Relaxed structures: K4PbI6

A uniaxial stress strained K4PbI6 along [001]. Positive strain is tensile. The atoms and the rest of the lattice relaxed, so that the only stress is the imposed one.

K4PbI6 (Pbam), +1% uniaxial strain along [001], relaxed in PBEsol (VASP):
{"group": "Pbam", "cell": {"a": 9.882, "b": 19.921, "c": 4.555}, "sites": [["I", "4g", 0.0612, 0.2875, 0], ["I", "4g", 0.1894, 0.5484, 0], ["I", "4h", 0.0512, 0.8889, 0.5], ["K", "4h", 0.1081, 0.4169, 0.5], ["K", "4h", 0.2291, 0.7032, 0.5], ["Pb", "2a", 0, 0, 0]]}

K4PbI6 (Pbam), +2% uniaxial strain along [001], relaxed in PBEsol (VASP):
{"group": "Pbam", "cell": {"a": 9.877, "b": 19.831, "c": 4.6}, "sites": [["I", "4g", 0.0623, 0.2875, 0], ["I", "4g", 0.1892, 0.5483, 0], ["I", "4h", 0.0504, 0.8892, 0.5], ["K", "4h", 0.1088, 0.4169, 0.5], ["K", "4h", 0.2284, 0.7036, 0.5], ["Pb", "2a", 0, 0, 0]]}

K4PbI6 (Pbam), +3% uniaxial strain along [001], relaxed in PBEsol (VASP):
{"group": "Pbam", "cell": {"a": 9.874, "b": 19.74, "c": 4.645}, "sites": [["I", "4g", 0.0635, 0.2876, 0], ["I", "4g", 0.1891, 0.5482, 0], ["I", "4h", 0.0495, 0.8894, 0.5], ["K", "4h", 0.1096, 0.4169, 0.5], ["K", "4h", 0.2277, 0.704, 0.5], ["Pb", "2a", 0, 0, 0]]}

K4PbI6 (Pbam), +3% uniaxial strain along [001], other dimensions held, relaxed in PBEsol (VASP):
{"group": "Pbam", "cell": {"a": 9.885, "b": 20.014, "c": 4.645}, "sites": [["I", "4g", 0.0613, 0.2882, 0], ["I", "4g", 0.1891, 0.5474, 0], ["I", "4h", 0.0494, 0.8906, 0.5], ["K", "4h", 0.1087, 0.4168, 0.5], ["K", "4h", 0.2307, 0.7038, 0.5], ["Pb", "2a", 0, 0, 0]]}
